Relaxed structures: In2Ga2P3As

The amount of Ge in In2Ga2P3As was varied, by putting it in place of one P atom (site 1 of 3) in cells of 32 and 16 atoms. In each cell the atoms and the lattice relaxed.

Ge substituting for P (site 1 of 3) in In2Ga2P3As (R3m), 8.33% Ge, spin-polarized, relaxed in PBE (VASP):
{"group": "R3m", "cell": {"a": 8.176, "c": 40.658}, "sites": [["As", "3a", 0, 0, 0.8091], ["As", "9b", 0.1689, 0.3378, 0.1424], ["Ga", "3a", 0, 0, 0.2513], ["Ga", "3a", 0, 0, 0.7475], ["Ga", "9b", 0.0005, 0.5003, 0.2512], ["Ga", "9b", 0.1677, 0.3353, 0.0809], ["Ge", "3a", 0, 0, 0.0637], ["In", "3a", 0, 0, 0.5046], ["In", "3a", 0, 0, 0.9996], ["In", "9b", 0.1673, 0.3345, 0.3329], ["In", "9b", 0.1673, 0.3347, 0.8362], ["P", "3a", 0, 0, 0.31], ["P", "3a", 0, 0, 0.5668], ["P", "9b", 0.0015, 0.5008, 0.0634], ["P", "9b", 0.1667, 0.3334, 0.8995], ["P", "9b", 0.1668, 0.3337, 0.6427]]}

Ge substituting for P (site 1 of 3) in In2Ga2P3As (R3m), 16.7% Ge, relaxed in PBE (VASP):
16
Lattice="-2.0478 3.5469 0 2.0478 3.5469 0 -2.0478 1.1823 -27.3094" pbc="T T T"
P -2.048 5.912 -26.4
Ga -2.048 5.912 -24.019
P -2.048 3.547 -23.29
In -2.048 3.547 -20.714
As 0 4.729 -19.599
Ga 0 4.729 -17.113
Ge -2.048 5.912 -16.192
In 0 2.365 -13.522
P -2.048 3.547 -12.547
Ga -2.048 3.547 -10.186
P 0 4.729 -9.443
In 0 4.729 -6.888
As 0 2.365 -5.798
Ga 0 2.365 -3.322
P -2.048 3.547 -2.597
In -2.048 3.547 -0.017
